Relaxed structures: Ag2Mg2CO

In strained Ag2Mg2CO, one C atom in 4 was replaced by N or P. All runs used one cell of 24 atoms, in which the atoms and the lattice normal to the strained plane relaxed.

Ag2Mg2CO (R3m), under -0.8% of biaxial strain in the (0001) plane (on the ordered crystal's own axes), relaxed in PBEsol (VASP):
{"group": "R3m", "cell": {"a": 3.186, "c": 30.092}, "sites": [["Ag", "3a", 0, 0, 0.1213], ["Ag", "3a", 0, 0, 0.6099], ["C", "3a", 0, 0, 0.4929], ["Mg", "3a", 0, 0, 0.3619], ["Mg", "3a", 0, 0, 0.8695], ["O", "3a", 0, 0, 0.0447]]}

N substituting for C in Ag2Mg2CO (R3m), under -0.8% of biaxial strain in the (0001) plane (on the ordered crystal's own axes), 1 in 4, relaxed in PBEsol (VASP):
{"group": "R3m", "cell": {"a": 6.372, "c": 30.781}, "sites": [["Ag", "3a", 0, 0, 0.3809], ["Ag", "3a", 0, 0, 0.8863], ["Ag", "9b", 0.0021, 0.501, 0.3822], ["Ag", "9b", 0.0141, 0.507, 0.891], ["C", "9b", 0.1711, 0.3421, 0.3445], ["Mg", "3a", 0, 0, 0.1401], ["Mg", "3a", 0, 0, 0.6334], ["Mg", "9b", 0.1679, 0.3357, 0.4719], ["Mg", "9b", 0.1714, 0.3428, 0.9703], ["N", "3a", 0, 0, 0.9552], ["O", "3a", 0, 0, 0.4579], ["O", "9b", 0.1684, 0.3369, 0.7888]]}

P substituting for C in Ag2Mg2CO (R3m), under -0.8% of biaxial strain in the (0001) plane (on the ordered crystal's own axes), 1 in 4, relaxed in PBEsol (VASP):
{"group": "R3m", "cell": {"a": 6.372, "c": 30.806}, "sites": [["Ag", "3a", 0, 0, 0.3795], ["Ag", "3a", 0, 0, 0.8888], ["Ag", "9b", 0.045, 0.5225, 0.3835], ["Ag", "9b", 0.1787, 0.3574, 0.2218], ["C", "9b", 0.0132, 0.5066, 0.0053], ["Mg", "3a", 0, 0, 0.1374], ["Mg", "3a", 0, 0, 0.6329], ["Mg", "9b", 0.0036, 0.5018, 0.1391], ["Mg", "9b", 0.1755, 0.351, 0.9583], ["O", "3a", 0, 0, 0.4538], ["O", "9b", 0.0017, 0.5009, 0.4569], ["P", "3a", 0, 0, 0.0127]]}
